Relaxed structures: Ag2HgSnS2Se2

The S and Se atoms of Ag2HgSnS2Se2 were arranged in different patterns on the sites that they share. All patterns used one cell of 16 atoms with 8 of these sites, and the atoms and the lattice relaxed.

Ag2HgSnS2Se2 (Fmm2), relaxed in PBEsol (VASP):
{"group": "Fmm2", "cell": {"a": 8.187, "b": 8.417, "c": 11.891}, "sites": [["Ag", "8b", 0.25, 0.25, 0.4989], ["Hg", "4a", 0, 0, 0.7656], ["S", "8d", 0.239, 0, 0.3896], ["Se", "8c", 0, 0.2429, 0.1357], ["Sn", "4a", 0, 0, 0.2654]]}

Ag2HgSnS2Se2 (Fmm2), relaxed in TM (VASP):
{"group": "Fmm2", "cell": {"a": 8.132, "b": 8.467, "c": 12.069}, "sites": [["Ag", "8b", 0.25, 0.25, 0.4981], ["Hg", "4a", 0, 0, 0.7629], ["S", "8d", 0.2382, 0, 0.3885], ["Se", "8c", 0, 0.2401, 0.1386], ["Sn", "4a", 0, 0, 0.2662]]}

Ag2HgSnS2Se2 (Cm), relaxed in PBEsol (VASP):
{"group": "Cm", "cell": {"a": 11.894, "b": 8.292, "c": 8.301, "beta": 90.17}, "sites": [["Ag", "4b", 0.0032, 0.2516, 0.7376], ["Ag", "4b", 0.4763, 0.249, 0.2639], ["Hg", "2a", 0.2363, 0, 0.9962], ["Hg", "2a", 0.2443, 0.5, 0.5013], ["S", "2a", 0.1156, 0, 0.7352], ["S", "2a", 0.1179, 0.5, 0.7562], ["S", "4b", 0.3634, 0.2384, 0.5113], ["Se", "2a", 0.1087, 0, 0.2593], ["Se", "2a", 0.1104, 0.5, 0.2448], ["Se", "4b", 0.371, 0.2565, 0.9912], ["Sn", "2a", 0.2385, 0.5, 0.9953], ["Sn", "2a", 0.2416, 0, 0.5037]]}

Ag2HgSnS2Se2 (Cm), relaxed in TM (VASP):
{"group": "Cm", "cell": {"a": 12.075, "b": 8.277, "c": 8.295, "beta": 90.13}, "sites": [["Ag", "4b", 0.0071, 0.2526, 0.7327], ["Ag", "4b", 0.4711, 0.2501, 0.2667], ["Hg", "2a", 0.2399, 0, 0.0069], ["Hg", "2a", 0.2425, 0.5, 0.4892], ["S", "2a", 0.1197, 0, 0.7398], ["S", "2a", 0.1233, 0.5, 0.7554], ["S", "4b", 0.3593, 0.2368, 0.5163], ["Se", "2a", 0.1089, 0, 0.2639], ["Se", "2a", 0.1093, 0.5, 0.2373], ["Se", "4b", 0.3714, 0.2584, 0.9879], ["Sn", "2a", 0.2397, 0, 0.5061], ["Sn", "2a", 0.2402, 0.5, 0.9942]]}

Ag2HgSnS2Se2 (Amm2), relaxed in PBEsol (VASP):
{"group": "Amm2", "cell": {"a": 8.309, "b": 8.29, "c": 11.88}, "sites": [["Ag", "8f", 0.238, 0.2305, 0.9901], ["Hg", "2a", 0, 0, 0.2478], ["Hg", "2b", 0.5, 0, 0.7327], ["S", "4c", 0.2566, 0, 0.1217], ["S", "4d", 0, 0.2363, 0.8639], ["Se", "4c", 0.2388, 0, 0.6045], ["Se", "4e", 0.5, 0.246, 0.3703], ["Sn", "2a", 0, 0, 0.7401], ["Sn", "2b", 0.5, 0, 0.2395]]}

Ag2HgSnS2Se2 (Amm2), relaxed in TM (VASP) (doubtful: the cells may differ in a second way, such as a distortion that only some of them made, so their differences needn't come from the stated change):
{"group": "Amm2", "cell": {"a": 8.332, "b": 8.144, "c": 12.009}, "sites": [["Ag", "8f", 0.2426, 0.1926, 0.9889], ["Hg", "2a", 0, 0, 0.2845], ["Hg", "2b", 0.5, 0, 0.7048], ["S", "4c", 0.2528, 0, 0.1479], ["S", "4d", 0, 0.216, 0.8623], ["Se", "4c", 0.2333, 0, 0.5838], ["Se", "4e", 0.5, 0.2348, 0.8665], ["Sn", "2a", 0, 0, 0.7207], ["Sn", "2b", 0.5, 0, 0.2543]]}

Ag2HgSnS2Se2 (C2), relaxed in PBEsol (VASP):
{"group": "C2", "cell": {"a": 8.292, "b": 11.902, "c": 8.293, "beta": 90.14}, "sites": [["Ag", "2a", 0, 0.2327, 0], ["Ag", "2a", 0, 0.7599, 0], ["Ag", "2b", 0, 0.2607, 0.5], ["Ag", "2b", 0, 0.7868, 0.5], ["Hg", "4c", 0.2474, 0.0098, 0.2482], ["S", "4c", 0.0115, 0.8886, 0.7594], ["S", "4c", 0.2418, 0.6334, 0.0102], ["Se", "4c", 0.0063, 0.377, 0.2389], ["Se", "4c", 0.2409, 0.6406, 0.4923], ["Sn", "4c", 0.2494, 0.5099, 0.2456]]}
